Orthorhombic Ba5Bi4 from first principles

Ba5Bi4 was built from Ba5P4 (Cmce) by replacing P by Bi.

Method
Structure relaxed by r2SCAN in the program VASP. Also run on that structure: the hybrid HSE06 (VASP). Relaxed separately: PBEsol (VASP) and the machine-learned potential SevenNet-0+D3(BJ).

Computing times, on virtual CPUs of a shared AMD EPYC server
Method | k-points | One run
r2SCAN (VASP) | 3×3×3 | not given
r2SCAN (GPAW) | 3×3×3 | 19 min on 8 CPUs
PBEsol (VASP) | 3×3×3 | not given
LAK (VASP) | 3×3×3 | not given
HLE17 (VASP) | 3×3×3 | not given
HSE06 (VASP) | 2×2×2 | not given
SevenNet-0+D3(BJ) | n/a | under 1 s on 1 CPU
One run is the wall time to compute the 18-atom cell from scratch, at fixed geometry with those k-points, plus any analysis of its bands, orbitals and charges, which differs between methods.

Spin-orbit coupling is left out of the properties listed below, though the crystal holds Bi.

Properties
Property | r2SCAN | HSE06 | PBEsol | SevenNet-0+D3(BJ)
Band gap (eV) | 0.26 | 0.46 | 0.00 | n/a
Formation energy (eV/atom) | −1.181 | n/a | −0.981 | −0.992
Volume per atom (Å³) | 43.50 | n/a | 41.39 | 42.68
Bulk modulus (GPa) | n/a | n/a | n/a | 24

Stability
At 0 K, SevenNet-0+D3(BJ) finds no imaginary vibration at the zone centre.

Structure
The crystal is orthorhombic (Cmce). Its primitive cell in POSCAR format:
Ba5Bi4
1.0
9.0882 -4.6298 0
9.0882 4.6298 0
0 0 9.3047
Bi Ba
8 10
Direct
0.1983 0.1983 0
0.8017 0.8017 0
0.3017 0.3017 0.5
0.6983 0.6983 0.5
0.8828 0.1172 0.6171
0.1172 0.8828 0.3829
0.6172 0.3828 0.1171
0.3828 0.6172 0.8829
0 0 0
0.5 0.5 0.5
0.9782 0.3143 0.3361
0.0218 0.6857 0.6639
0.5218 0.1857 0.8361
0.4782 0.8143 0.1639
0.3143 0.9782 0.6639
0.6857 0.0218 0.3361
0.1857 0.5218 0.1639
0.8143 0.4782 0.8361